Crystal record: Ca2Pd3 (Cmce)

The starting structure is a calculated one from the Open Quantum Materials Database.

r2SCAN: meta-GGA DFT (our DFT code), gave the structure
PBEsol: plane-wave DFT (our DFT code), relaxed for itself
PET-OMat-S: machine-learned potential, relaxed for itself

Computing times, on virtual CPUs of a shared AMD EPYC server
Method | k-points | One run
r2SCAN (our DFT code) | 7×7×4 | 68 s on 1 CPU
r2SCAN (VASP) | 7×7×4 | not given
PBEsol (our DFT code) | 7×7×4 | 45 s on 1 CPU
MS-PBEl (VASP) | 7×7×4 | not given
r2SCAN+rVV10 (our DFT code) | 7×7×4 | 55 s on 1 CPU
HSE06 (our DFT code) | 7×7×4 | 49 s on 8 CPUs
PET-OMat-S | n/a | under 1 s on 1 CPU
One run is the wall time to compute the 10-atom cell from scratch, at fixed geometry with those k-points, plus any analysis of its bands, orbitals and charges, which differs between methods.

The density of states is a broadened average over interpolated bands, and can be 20% or more from the value at the Fermi level itself.

{"space_group": "Cmce (No. 64)", "abc_angstrom": [5.45, 9.521, 8.136], "angles": [90, 90, 90], "sites": [["Ca", "8f", 0, 0.1544, 0.4033], ["Pd", "4a", 0, 0, 0], ["Pd", "8e", 0.25, 0.3962, 0.25]]}

Property | r2SCAN | PBEsol | PET-OMat-S
Formation energy (eV/atom) | −0.695 | −0.636 | −0.671
Volume per atom (Å³) | 21.11 | 20.60 | 21.70
Bulk modulus (GPa) | n/a | 79 | 68
Density of states at E_F (states/eV per atom) | 0.27 | 0.31 | n/a
Shear modulus (GPa) | n/a | 29 | 24
Debye temperature from elasticity (K) | n/a | 261 | 239
Highest phonon at Γ (cm⁻¹) | n/a | 254 | 232

It has no band gap in r2SCAN. It has none in HSE06 either.

At 0 K, PBEsol finds no imaginary vibration at the zone centre.